Relaxed structures: MgAuIn

One point defect at a time was put into MgAuIn: In vacancy; Mg-on-Au antisite (next to 3 In and 6 Mg); H interstitial. The perfect cell has 27 atoms. Its lattice was held, and the atoms relaxed.

MgAuIn (P-62m), relaxed in r2SCAN (VASP):
{"group": "P-62m", "cell": {"a": 7.779, "c": 3.449}, "sites": [["Au", "1a", 0, 0, 0], ["Au", "2d", "1/3", "2/3", 0.5], ["In", "3g", 0, 0.7135, 0.5], ["Mg", "3f", 0, 0.3816, 0]]}

MgAuIn (P-62m), relaxed in PBEsol (VASP):
{"group": "P-62m", "cell": {"a": 7.75, "c": 3.418}, "sites": [["Au", "1a", 0, 0, 0], ["Au", "2d", "1/3", "2/3", 0.5], ["In", "3g", 0, 0.2862, 0.5], ["Mg", "3f", 0, 0.6178, 0]]}

A neutral In vacancy in MgAuIn (P-62m), 27-atom cell, relaxed in r2SCAN (VASP):
{"group": "Amm2", "cell": {"a": 10.346, "b": 13.473, "c": 7.779}, "sites": [["Au", "2b", 0.5, 0, 0.0092], ["Au", "4c", 0.1586, 0, 0.988], ["Au", "4d", 0, 0.1685, 0.4952], ["Au", "8f", 0.3331, 0.167, 0.5006], ["In", "4c", 0.3364, 0, 0.7185], ["In", "4d", 0, 0.1417, 0.1407], ["In", "8f", 0.3255, 0.1413, 0.1438], ["Mg", "2b", 0.5, 0, 0.3813], ["Mg", "4c", 0.1552, 0, 0.4132], ["Mg", "4e", 0.5, 0.1941, 0.8131], ["Mg", "8f", 0.1616, 0.1814, 0.7951]]}

A neutral In vacancy in MgAuIn (P-62m), 27-atom cell, relaxed in PBEsol (VASP):
{"group": "Amm2", "cell": {"a": 10.254, "b": 13.424, "c": 7.75}, "sites": [["Au", "2a", 0, 0, 0.0077], ["Au", "4c", 0.3452, 0, 0.9848], ["Au", "4e", 0.5, 0.169, 0.4971], ["Au", "8f", 0.1674, 0.1673, 0.5], ["In", "4c", 0.164, 0, 0.7189], ["In", "4e", 0.5, 0.1419, 0.1438], ["In", "8f", 0.1753, 0.1401, 0.1424], ["Mg", "2a", 0, 0, 0.3819], ["Mg", "4c", 0.3444, 0, 0.4139], ["Mg", "4d", 0, 0.1948, 0.811], ["Mg", "8f", 0.338, 0.1827, 0.7969]]}

A neutral Mg-on-Au antisite (next to 3 In and 6 Mg) in MgAuIn (P-62m), 27-atom cell, relaxed in r2SCAN (VASP):
{"group": "P-6", "cell": {"a": 7.779, "c": 10.346}, "sites": [["Au", "1b", 0, 0, 0.5], ["Au", "1c", "1/3", "2/3", 0], ["Au", "2g", 0, 0, 0.174], ["Au", "2h", "1/3", "2/3", 0.3482], ["Au", "2i", "2/3", "1/3", 0.2994], ["In", "3j", 0.2809, 0.0045, 0], ["In", "6l", 0.2919, 0.0041, 0.3357], ["Mg", "1e", "2/3", "1/3", 0], ["Mg", "3k", 0.3873, 0.3757, 0.5], ["Mg", "6l", 0.0269, 0.6353, 0.1725]]}

A neutral Mg-on-Au antisite (next to 3 In and 6 Mg) in MgAuIn (P-62m), 27-atom cell, relaxed in PBEsol (VASP):
{"group": "P-6", "cell": {"a": 7.75, "c": 10.254}, "sites": [["Au", "1b", 0, 0, 0.5], ["Au", "1c", "1/3", "2/3", 0], ["Au", "2g", 0, 0, 0.1739], ["Au", "2h", "1/3", "2/3", 0.3501], ["Au", "2i", "2/3", "1/3", 0.3018], ["In", "3j", 0.2806, 0.0042, 0], ["In", "6l", 0.2911, 0.0035, 0.3356], ["Mg", "1e", "2/3", "1/3", 0], ["Mg", "3k", 0.3892, 0.3751, 0.5], ["Mg", "6l", 0.0271, 0.6346, 0.173]]}

A neutral H interstitial in MgAuIn (P-62m), 27-atom cell, relaxed in r2SCAN (VASP):
28
Lattice="7.7789 0 0 -3.8895 6.7367 0 0 0 10.346" pbc="T T T"
Au 7.746 0.041 0
Mg 4.79 0.073 0
Mg 1.474 2.585 0
Mg 5.308 4.201 0
H -0.028 4.53 0
Au 3.857 2.286 1.711
In 2.178 0.055 1.752
In 6.63 1.948 1.753
Au -0.032 4.532 1.829
In 2.765 4.857 1.753
Mg 4.782 0.03 3.46
Au 7.747 0.041 3.483
Mg 1.442 2.614 3.46
Mg -2.429 4.215 3.46
In 2.207 0.05 5.173
In 6.62 1.975 5.173
Au 3.858 2.287 5.173
Au -0.032 4.532 5.173
In 2.746 4.835 5.173
Mg 4.782 0.03 6.886
Au 7.747 0.041 6.863
Mg 1.442 2.614 6.886
Mg -2.429 4.215 6.886
Au -0.032 4.532 8.517
In 2.178 0.055 8.594
In 6.63 1.948 8.593
Au 3.857 2.286 8.635
In 2.765 4.857 8.593

A neutral H interstitial in MgAuIn (P-62m), 27-atom cell, relaxed in PBEsol (VASP):
28
Lattice="7.7503 0 0 -3.8752 6.712 0 0 0 10.254" pbc="T T T"
Au 7.718 0.041 0
Mg 4.767 0.074 0
Mg 1.473 2.58 0
Mg 5.291 4.18 0
H -0.03 4.515 0
In 2.171 0.05 1.731
In 6.609 1.944 1.731
Au 3.843 2.278 1.695
In 2.75 4.84 1.731
Au -0.031 4.515 1.835
Mg 4.762 0.046 3.431
Au 7.719 0.041 3.444
Mg 1.451 2.599 3.431
Mg 5.318 4.19 3.431
In 2.194 0.043 5.127
In 6.603 1.967 5.127
Au 3.844 2.278 5.127
Au -0.032 4.515 5.127
In 2.733 4.824 5.127
Mg 4.762 0.046 6.823
Au 7.719 0.041 6.81
Mg 1.451 2.599 6.823
Mg 5.318 4.19 6.823
Au -0.031 4.515 8.419
In 2.171 0.05 8.523
In 6.609 1.944 8.523
In 2.75 4.84 8.523
Au 3.843 2.278 8.559
